Trigonal AsSb2Te4 from first principles

AsSb2Te4 was derived from BiSb2Te4 (R-3m) by replacing Bi by As.

Structure relaxed by rVV10 in our DFT code. Also run on that structure: the hybrid HSE06 (our DFT code). Relaxed separately: r2SCAN+rVV10 (our DFT code) and rev-vdW-DF2 (VASP).

Computing times, on virtual CPUs of a shared AMD EPYC server
Method | k-points | One run
rVV10 (our DFT code) | 10×10×10 | 95 s on 1 CPU
rev-vdW-DF2 (VASP) | 10×10×10 | not given
r2SCAN+rVV10 (our DFT code) | 10×10×10 | 74 s on 2 CPUs
HSE06 (our DFT code) | 8×8×8 | 57 s on 16 CPUs
One run is the wall time to compute the 7-atom cell from scratch, at fixed geometry with those k-points, plus any analysis of its bands, orbitals and charges, which differs between methods.

HSE06 tends to make a metal's bands too wide and its moments too large, so a GGA is often nearer to measurement. The density of states is a broadened average over interpolated bands, and can be 20% or more from the value at the Fermi level itself. The geometry comes from the rVV10 functional, which tends to make lattice constants too large, by up to about 3%.

data_AsSb2Te4
_symmetry_space_group_name_H-M 'R-3m'
_symmetry_Int_Tables_number 166
_cell_length_a 4.453
_cell_length_b 4.453
_cell_length_c 39.252
_cell_angle_alpha 90
_cell_angle_beta 90
_cell_angle_gamma 120
loop_
_atom_site_label
_atom_site_fract_x
_atom_site_fract_y
_atom_site_fract_z
Sb1 0 0 0.4249
Te1 0 0 0.134
Te2 0 0 0.2924
As1 0 0 0

At 0 K, rVV10 finds no imaginary vibration at the zone centre, though BEEF-vdW in the program VASP finds it unstable against strain.

Property | rVV10 | HSE06 | r2SCAN+rVV10 | rev-vdW-DF2
Formation energy (eV/atom) | −0.020 | n/a | −0.012 | −0.032
Volume per atom (Å³) | 32.10 | n/a | 30.30 | 30.50
Bulk modulus (GPa) | 39 | n/a | n/a | n/a
Density of states at E_F (states/eV per atom) | 0.57 | 0.45 | 0.50 | 0.53
Shear modulus (GPa) | 6 | n/a | n/a | n/a
Highest phonon at Γ (cm⁻¹) | 142 | n/a | 156 | n/a

It has no band gap in rVV10, and the states at the Fermi level are mainly Te p, Sb p and As p. It has none in HSE06 either.